Relaxed structures: NaBiSTe

In NaBiSTe, every Bi atom was replaced by As, In or Sb. Each began in the structure of NaBiSTe, and the atoms and the lattice relaxed within its symmetry.

NaInSTe (Pmm2), held on the lattice of NaBiSTe, relaxed in PBE:
{"group": "Pmm2", "cell": {"a": 4.363, "b": 5.83, "c": 13.476}, "sites": [["In", "1d", 0.5, 0.5, 0.1528], ["In", "1d", 0.5, 0.5, 0.4857], ["In", "1d", 0.5, 0.5, 0.7721], ["Na", "1a", 0, 0, 0.0658], ["Na", "1a", 0, 0, 0.3505], ["Na", "1a", 0, 0, 0.6332], ["S", "1b", 0, 0.5, 0.6554], ["S", "1c", 0.5, 0, 0.1921], ["S", "1c", 0.5, 0, 0.5038], ["Te", "1b", 0, 0.5, 0.0032], ["Te", "1b", 0, 0.5, 0.3347], ["Te", "1c", 0.5, 0, 0.8508]]}
